Relaxed structures: Ba3Ru4Ga4

One point defect at a time was put into Ba3Ru4Ga4: Ru vacancy; Ga interstitial; O interstitial. The perfect cell has 33 atoms. Its lattice was held, and the atoms relaxed.

Ba3Ru4Ga4 (I-42m), relaxed in r2SCAN:
{"group": "I-42m", "cell": {"a": 7.918, "c": 7.918}, "sites": [["Ba", "2b", 0, 0, 0.5], ["Ba", "4c", 0, 0.5, 0], ["Ga", "8i", 0.1934, 0.1934, 0.1934], ["Ru", "8i", 0.1202, 0.1202, 0.88]]}

Ba3Ru4Ga4 (I-42m), relaxed in PBEsol:
{"group": "I-42m", "cell": {"a": 7.845, "c": 7.845}, "sites": [["Ba", "2b", 0, 0, 0.5], ["Ba", "4c", 0, 0.5, 0], ["Ga", "8i", 0.1944, 0.1944, 0.8055], ["Ru", "8i", 0.1199, 0.1199, 0.1196]]}

A neutral Ru vacancy in Ba3Ru4Ga4 (I-42m), 33-atom cell, relaxed in r2SCAN:
32
Lattice="-7.9179 0 0 0 -7.9179 0 3.9589 3.9589 11.8768" pbc="T T T"
Ba -3.699 -7.878 0.024
Ba -0.04 -4.219 0.024
Ba -4.053 -3.865 0.027
Ru -6.936 -0.982 0.952
Ga -6.163 -6.496 1.451
Ga -1.422 -1.755 1.451
Ga -5.534 -2.384 2.484
Ga -2.597 -5.321 2.569
Ru -5.029 -4.88 3.012
Ru -3.038 -2.889 3.012
Ba -0.106 0.106 3.801
Ba -0.028 -3.876 4.021
Ba -4.042 0.028 4.021
Ru -3.048 -4.87 4.99
Ru -4.978 -2.94 4.969
Ga -5.544 -5.451 5.488
Ga -2.467 -2.374 5.488
Ga 1.469 -1.469 6.355
Ga -1.525 1.525 6.376
Ru -0.965 -0.93 6.975
Ru 0.93 0.965 6.975
Ba -3.823 -4.095 7.844
Ba 0.017 -3.961 7.937
Ba -3.957 -0.017 7.937
Ru 0.959 -0.959 8.87
Ru -0.96 0.96 8.882
Ga -1.513 -1.531 9.471
Ga 1.531 1.513 9.471
Ga 2.535 -2.535 10.083
Ga -2.41 2.41 10.442
Ru -2.956 -3.04 10.9
Ru 3.04 2.956 10.9

A neutral Ru vacancy in Ba3Ru4Ga4 (I-42m), 33-atom cell, relaxed in PBEsol:
32
Lattice="-7.845 0 0 0 -7.845 0 3.9225 3.9225 11.7675" pbc="T T T"
Ba -3.689 -7.819 0.015
Ba -0.026 -4.156 0.015
Ba -4.016 -3.829 0.022
Ru -6.885 -0.96 0.944
Ga -6.106 -6.422 1.451
Ga -1.423 -1.739 1.451
Ga -2.533 -5.312 2.5
Ga -5.494 -2.351 2.45
Ru -4.958 -4.825 2.99
Ru -3.02 -2.887 2.99
Ba -0.093 0.093 3.777
Ba -0.025 -3.844 3.987
Ba -4.001 0.025 3.987
Ru -3.022 -4.823 4.919
Ru -4.916 -2.929 4.914
Ga -5.499 -5.416 5.449
Ga -2.429 -2.346 5.449
Ga 1.472 -1.472 6.296
Ga -1.523 1.523 6.303
Ru -0.954 -0.918 6.913
Ru 0.918 0.954 6.913
Ba -3.788 -4.057 7.784
Ba 0.012 -3.922 7.864
Ba -3.923 -0.012 7.864
Ru 0.941 -0.941 8.792
Ru -0.954 0.954 8.796
Ga -1.515 -1.521 9.39
Ga 1.521 1.515 9.39
Ga 2.5 -2.5 10.001
Ga -2.383 2.383 10.335
Ru -2.941 -3.008 10.811
Ru 3.008 2.941 10.811

A neutral Ga interstitial in Ba3Ru4Ga4 (I-42m), 33-atom cell, relaxed in r2SCAN:
34
Lattice="-7.9179 0 0 0 -7.9179 0 3.9589 3.9589 11.8768" pbc="T T T"
Ba 0.011 -3.968 0.129
Ru -1.132 -6.916 0.945
Ru -7.062 -0.979 0.912
Ga -6.286 -6.5 1.386
Ga -1.663 -1.423 1.519
Ga -3.485 -6.602 1.594
Ga -5.395 -2.31 2.356
Ga -2.065 -5.11 2.718
Ru -4.789 -4.986 2.915
Ru -3.003 -2.867 3.059
Ba 0.013 0.157 3.91
Ba 0.206 -3.67 4.032
Ba -3.928 -0.038 4.313
Ru -4.956 -2.992 4.874
Ru -2.983 -4.863 5.017
Ga -5.483 -5.462 5.454
Ga -2.379 -2.475 5.526
Ga 1.481 -1.463 6.394
Ga -1.572 1.532 6.421
Ru -0.986 -0.931 6.946
Ru 0.926 0.983 6.921
Ba -0.044 -3.945 7.782
Ba -4.055 -3.883 7.9
Ba -3.975 -0.037 7.981
Ru 0.893 -0.945 8.856
Ru -1.025 0.962 8.881
Ga 1.532 1.499 9.33
Ga -1.556 -1.553 9.449
Ga -2.752 2.329 10.23
Ga 2.322 -2.401 10.376
Ru -3.107 -3.012 10.87
Ru 2.859 3.009 10.907
Ba -0.194 3.518 11.267
Ba 0.045 0.035 11.832

A neutral Ga interstitial in Ba3Ru4Ga4 (I-42m), 33-atom cell, relaxed in PBEsol:
34
Lattice="-7.845 0 0 0 -7.845 0 3.9225 3.9225 11.7675" pbc="T T T"
Ba 0.027 -3.92 0.129
Ru -1.099 -6.846 0.94
Ru -7.011 -0.968 0.893
Ga -6.232 -6.425 1.39
Ga -1.668 -1.413 1.516
Ga -3.48 -6.592 1.588
Ga -5.344 -2.252 2.321
Ga -2.014 -5.081 2.658
Ru -4.746 -4.92 2.895
Ru -2.98 -2.855 3.039
Ba 0.015 0.15 3.881
Ba 0.199 -3.621 3.98
Ba -3.878 -0.033 4.308
Ru -4.905 -2.962 4.826
Ru -2.971 -4.823 4.948
Ga -5.456 -5.418 5.408
Ga -2.348 -2.455 5.492
Ga 1.48 -1.464 6.322
Ga -1.569 1.535 6.359
Ru -0.975 -0.916 6.888
Ru 0.911 0.97 6.862
Ba -0.038 -3.906 7.714
Ba -4.027 -3.843 7.825
Ba -3.935 -0.053 7.901
Ru 0.884 -0.929 8.771
Ru -1.004 0.953 8.801
Ga 1.544 1.494 9.254
Ga -1.546 -1.548 9.377
Ga -2.73 2.292 10.106
Ga 2.29 -2.363 10.277
Ru -3.084 -2.994 10.771
Ru 2.826 2.995 10.816
Ba -0.201 3.475 11.139
Ba 0.058 0.028 11.737

A neutral O interstitial in Ba3Ru4Ga4 (I-42m), 33-atom cell, relaxed in r2SCAN:
34
Lattice="-7.9179 0 0 0 -7.9179 0 3.9589 3.9589 11.8768" pbc="T T T"
Ba -4.216 -3.702 0.046
Ru -0.937 -6.981 1.041
Ru -7.004 -0.914 0.994
Ga -6.447 -6.311 1.575
Ga -1.607 -1.471 1.575
Ga -2.491 -5.427 2.488
Ga -5.57 -2.348 2.54
Ru -4.961 -4.862 3.056
Ru -3.056 -2.957 3.056
Ba -0.04 -3.947 3.975
Ba -3.971 0.04 3.975
Ba -0.023 0.023 4.019
Ru -3.037 -4.881 4.953
Ru -4.941 -2.977 4.971
Ga -5.536 -5.47 5.512
Ga -2.448 -2.382 5.512
Ga 1.512 -1.512 6.434
Ga -1.536 1.536 6.402
Ru -0.971 -0.924 7.019
Ru 0.924 0.971 7.019
Ba -3.844 -4.073 7.903
Ba -0.023 -3.91 7.897
Ba -4.008 0.023 7.897
Ru 0.913 -0.913 8.938
Ru -1.009 1.009 8.893
Ga -1.63 -1.462 9.454
Ga 1.462 1.63 9.454
Ga 2.572 -2.572 10.139
Ga -2.45 2.45 10.479
Ru -3 -2.96 10.958
O 1.358 -1.358 10.989
Ru 2.96 3 10.958
Ba 0.043 -3.629 11.831
Ba 3.629 -0.043 11.831

A neutral O interstitial in Ba3Ru4Ga4 (I-42m), 33-atom cell, relaxed in PBEsol:
34
Lattice="-7.845 0 0 0 -7.845 0 3.9225 3.9225 11.7675" pbc="T T T"
Ba -4.197 -3.648 0.05
Ru -0.936 -6.909 1.014
Ru -6.943 -0.902 0.987
Ga -6.382 -6.244 1.571
Ga -1.601 -1.463 1.571
Ga -2.456 -5.389 2.438
Ga -5.532 -2.313 2.522
Ru -4.91 -4.815 3.029
Ru -3.03 -2.935 3.029
Ba -0.041 -3.913 3.94
Ba -3.932 0.041 3.94
Ba -0.017 0.017 3.983
Ru -3.008 -4.837 4.9
Ru -4.888 -2.957 4.926
Ga -5.493 -5.43 5.47
Ga -2.415 -2.352 5.47
Ga -1.527 1.527 6.328
Ga 1.511 -1.511 6.376
Ru -0.954 -0.92 6.958
Ru 0.92 0.954 6.958
Ba -3.799 -4.046 7.827
Ba -0.028 -3.878 7.822
Ba -3.967 0.028 7.822
Ru -0.999 0.999 8.805
Ru 0.902 -0.902 8.87
Ga -1.623 -1.456 9.376
Ga 1.456 1.623 9.376
Ga 2.545 -2.545 10.026
Ga -2.417 2.417 10.367
Ru -2.971 -2.943 10.864
O 1.323 -1.323 10.903
Ru 2.943 2.971 10.864
Ba 0.041 -3.588 11.715
Ba 3.588 -0.041 11.715
